Relaxed structures: LuSF

In LuSF, every S atom was replaced by O, Se or Te. Each began in the structure of LuSF, and the atoms and the lattice relaxed within its symmetry.

LuSF (R-3m), relaxed in WC (SIESTA):
{"group": "R-3m", "cell": {"a": 3.892, "c": 24.695}, "sites": [["F", "6c", 0, 0, 0.1827], ["Lu", "3a", 0, 0, 0], ["Lu", "3b", 0, 0, 0.5], ["S", "6c", 0, 0, 0.3912]]}

LuOF (R-3m), relaxed in PBEsol (VASP):
{"group": "R-3m", "cell": {"a": 3.677, "c": 19.35}, "sites": [["F", "6c", 0, 0, 0.1953], ["Lu", "3a", 0, 0, 0], ["Lu", "3b", 0, 0, 0.5], ["O", "6c", 0, 0, 0.3843]]}

LuSeF (R-3m), relaxed in PBEsol (VASP):
{"group": "R-3m", "cell": {"a": 3.946, "c": 26.165}, "sites": [["F", "6c", 0, 0, 0.1796], ["Lu", "3a", 0, 0, 0], ["Lu", "3b", 0, 0, 0.5], ["Se", "6c", 0, 0, 0.393]]}

LuTeF (R-3m), relaxed in PBEsol (VASP):
{"group": "R-3m", "cell": {"a": 4.043, "c": 28.676}, "sites": [["F", "6c", 0, 0, 0.1751], ["Lu", "3a", 0, 0, 0], ["Lu", "3b", 0, 0, 0.5], ["Te", "6c", 0, 0, 0.3956]]}

LuTeF (R-3m), relaxed in WC (SIESTA):
{"group": "R-3m", "cell": {"a": 4.05, "c": 28.665}, "sites": [["F", "6c", 0, 0, 0.1748], ["Lu", "3a", 0, 0, 0], ["Lu", "3b", 0, 0, 0.5], ["Te", "6c", 0, 0, 0.3956]]}

LuSeF (R-3m), held on the lattice of LuSF, relaxed in PBEsol (VASP):
{"group": "R-3m", "cell": {"a": 3.89, "c": 24.701}, "sites": [["F", "6c", 0, 0, 0.1813], ["Lu", "3a", 0, 0, 0], ["Lu", "3b", 0, 0, 0.5], ["Se", "6c", 0, 0, 0.3927]]}
